Computed properties of SrCaRu4Ga10 (C2/m)

SrCaRu4Ga10 was modelled from SrCo2Ga5 (Immm) by replacing Co by Ru, then replacing 50% of the Sr by Ca in an ordered pattern.

The geometry is from r2SCAN (our DFT code, 500 eV cutoff) under symmetry constraints. Values from the hybrid HSE06 (our DFT code), PBEsol (our DFT code) and the machine-learned potential PET-MAD-S 1.6 follow a separate relaxation.

Computing times, on virtual CPUs of a shared AMD EPYC server
Method | k-points | One run
r2SCAN (our DFT code) | 5×5×4 | 2.3 min on 1 CPU
r2SCAN (GPAW) | 5×5×4 | not given
PBEsol (our DFT code) | 5×5×4 | 76 s on 1 CPU
r2SCAN+D3(BJ)-ATM (our DFT code) | 5×5×4 | 50 s on 2 CPUs
HISS (our DFT code) | 5×5×4 | 81 s on 8 CPUs
HSE06 (our DFT code) | 5×5×4 | 75 s on 8 CPUs
PET-MAD-S 1.6 | n/a | 1 s on 1 CPU
One run is the wall time to compute the 16-atom cell from scratch, at fixed geometry with those k-points, plus any analysis of its bands, orbitals and charges, which differs between methods.

HSE06 tends to make a metal's bands too wide and its moments too large, so a GGA is often nearer to measurement. The density of states is a broadened average over interpolated bands, and can be 20% or more from the value at the Fermi level itself.

{"space_group": "C2/m (No. 12)", "abc_angstrom": [11.103, 7.167, 7.822], "angles": [90, 110.76, 90], "sites": [["Ru", "4i", 0.2715, 0, 0.3671], ["Ru", "4i", 0.7344, 0, 0.101], ["Ga", "2b", 0, 0.5, 0], ["Ga", "2d", 0, 0.5, 0.5], ["Ga", "8j", 0.36, 0.2072, 0.1748], ["Ga", "8j", 0.1629, 0.3092, 0.3293], ["Ca", "2a", 0, 0, 0], ["Sr", "2c", 0, 0, 0.5]]}

Property | r2SCAN | HSE06 | PBEsol | PET-MAD-S 1.6
Formation energy (eV/atom) | −0.361 | −0.393 | −0.329 | −0.371
Volume per atom (Å³) | 18.19 | 18.29 | 17.81 | 18.40
Density of states within 0.4 eV of E_F (states/eV per atom) | 0.47 | 0.39 | 0.50 | n/a

It has no band gap in r2SCAN, and the states at the Fermi level are mainly Ru d and Ga p. It has none in HISS or HSE06 either. GAM in the program VASP has no result, as its relaxation didn't settle in 14 steps.

At 0 K, PBEsol finds it unstable, with imaginary vibration at the zone centre (down to 31i cm⁻¹).